Relaxed structures: BaIrAs2

Films of BaIrAs2 with (001) faces were cut to different thicknesses. Each has the bulk's composition, and bare surfaces. Indices refer to the conventional cell of the ordered crystal (Cmcm). The in-plane lattice was held at the bulk's, and all atoms relaxed.

BaIrAs2 (Cmcm), relaxed in PBEsol:
{"group": "Cmcm", "cell": {"a": 4.59, "b": 17.094, "c": 4.521}, "sites": [["As", "4c", 0, 0.2494, 0.25], ["As", "4c", 0, 0.454, 0.75], ["Ba", "4c", 0, 0.1044, 0.75], ["Ir", "4c", 0, 0.3113, 0.75]]}

BaIrAs2 (Cmcm), relaxed in r2SCAN+D3(BJ):
{"group": "Cmcm", "cell": {"a": 4.619, "b": 17.171, "c": 4.547}, "sites": [["As", "4c", 0, 0.2494, 0.25], ["As", "4c", 0, 0.452, 0.75], ["Ba", "4c", 0, 0.103, 0.75], ["Ir", "4c", 0, 0.3098, 0.75]]}

The (001) surface of BaIrAs2 (Cmcm), 4.5 Å film, relaxed in r2SCAN:
8
Lattice="8.9545 -0.0008 0 -1.2055 4.4882 0 0 0 15.2587" pbc="T T F"
As 3.672 0.986 6.213
Ba 6.149 4.058 6.306
As 0.199 2.459 6.646
Ir 2.636 3.114 7.209
Ir 5.113 1.373 8.05
As 7.55 2.028 8.613
Ba 1.6 0.43 8.953
As 4.077 3.501 9.046

The (001) surface of BaIrAs2 (Cmcm), 4.5 Å film, relaxed in PBEsol:
8
Lattice="8.8499 0.0006 0 -1.1907 4.4332 0 0 0 15.2587" pbc="T T F"
As 3.605 0.968 6.199
Ba 6.067 4.006 6.327
As 0.201 2.431 6.646
Ir 2.612 3.078 7.213
Ir 5.047 1.356 8.046
As 7.458 2.003 8.613
Ba 1.592 0.428 8.931
As 4.054 3.466 9.06

The (001) surface of BaIrAs2 (Cmcm), 4.5 Å film, relaxed in r2SCAN+D3(BJ):
8
Lattice="8.8909 -0.0031 0 -1.1981 4.4606 0 0 0 15.2587" pbc="T T F"
As 3.654 0.981 6.2
Ba 6.099 4.03 6.291
As 0.196 2.444 6.643
Ir 2.622 3.095 7.199
Ir 5.071 1.362 8.059
As 7.496 2.014 8.615
Ba 1.593 0.428 8.968
As 4.039 3.476 9.059

The (001) surface of BaIrAs2 (Cmcm), 6.8 Å film, relaxed in r2SCAN:
12
Lattice="8.9545 -0.0008 0 -1.2055 4.4882 0 0 0 17.5174" pbc="T T F"
Ba 6.029 4.026 6.416
As 4.087 1.098 6.498
As 0.15 2.446 6.597
Ir 2.521 3.083 6.689
Ba 1.709 0.459 8.759
Ir 5.221 1.402 8.759
As 7.648 2.054 8.759
As 3.717 3.405 8.759
Ir 2.521 3.083 10.828
As 0.15 2.446 10.921
As 4.087 1.098 11.019
Ba 6.029 4.026 11.101

The (001) surface of BaIrAs2 (Cmcm), 6.8 Å film, relaxed in PBEsol:
12
Lattice="8.8499 0.0006 0 -1.1907 4.4332 0 0 0 17.5174" pbc="T T F"
As 4.041 1.085 6.51
Ba 5.949 3.974 6.455
As 0.136 2.413 6.61
Ir 2.48 3.043 6.687
Ba 1.707 0.459 8.759
Ir 5.182 1.392 8.759
As 7.584 2.037 8.759
As 3.678 3.364 8.759
Ir 2.48 3.043 10.83
As 0.136 2.413 10.908
As 4.041 1.085 11.007
Ba 5.949 3.974 11.063

The (001) surface of BaIrAs2 (Cmcm), 6.8 Å film, relaxed in r2SCAN+D3(BJ):
12
Lattice="8.8909 -0.0031 0 -1.1981 4.4606 0 0 0 17.5174" pbc="T T F"
Ba 5.984 3.999 6.401
As 4.068 1.093 6.483
As 0.139 2.428 6.598
Ir 2.498 3.062 6.686
Ba 1.702 0.457 8.759
Ir 5.19 1.394 8.759
As 7.593 2.04 8.759
As 3.689 3.382 8.759
Ir 2.498 3.062 10.831
As 0.139 2.428 10.92
As 4.068 1.093 11.035
Ba 5.984 3.999 11.116

The (001) surface of BaIrAs2 (Cmcm), 9.0 Å film, relaxed in r2SCAN:
16
Lattice="8.9545 -0.0008 0 -1.2055 4.4882 0 0 0 19.7762" pbc="T T F"
Ba 5.722 3.943 6.264
As 3.821 1.026 6.448
As -0.022 2.4 6.44
Ir 2.267 3.015 6.763
As 7.431 1.996 8.402
Ir 5.083 1.365 8.632
As 3.523 3.352 8.815
Ba 1.569 0.421 8.89
Ba 6.18 4.066 10.887
As 4.226 1.135 10.962
Ir 2.666 3.122 11.144
As 0.318 2.492 11.375
Ir 5.482 1.472 13.013
As 7.771 2.087 13.336
As 3.928 3.461 13.328
Ba 2.027 0.544 13.512

The (001) surface of BaIrAs2 (Cmcm), 9.0 Å film, relaxed in PBEsol:
16
Lattice="8.8499 0.0006 0 -1.1907 4.4332 0 0 0 19.7762" pbc="T T F"
Ba 5.72 3.913 6.37
As 3.832 1.029 6.475
As 0.002 2.377 6.509
Ir 2.288 2.991 6.744
As 7.409 1.99 8.516
Ir 5.065 1.36 8.656
As 3.5 3.317 8.822
Ba 1.594 0.428 8.875
Ba 6.065 4.006 10.901
As 4.159 1.117 10.954
Ir 2.594 3.073 11.121
As 0.25 2.444 11.261
Ir 5.371 1.443 13.032
As 7.657 2.057 13.267
As 3.827 3.405 13.301
Ba 1.939 0.521 13.407

The (001) surface of BaIrAs2 (Cmcm), 9.0 Å film, relaxed in r2SCAN+D3(BJ):
16
Lattice="8.8909 -0.0031 0 -1.1981 4.4606 0 0 0 19.7762" pbc="T T F"
Ba 5.688 3.919 6.26
As 3.802 1.021 6.439
As -0.034 2.382 6.435
Ir 2.249 2.995 6.76
As 7.389 1.985 8.409
Ir 5.05 1.356 8.633
As 3.492 3.329 8.815
Ba 1.554 0.417 8.895
Ba 6.138 4.04 10.882
As 4.2 1.128 10.961
Ir 2.643 3.101 11.143
As 0.304 2.473 11.367
Ir 5.443 1.462 13.017
As 7.727 2.075 13.341
As 3.891 3.436 13.337
Ba 2.005 0.538 13.516
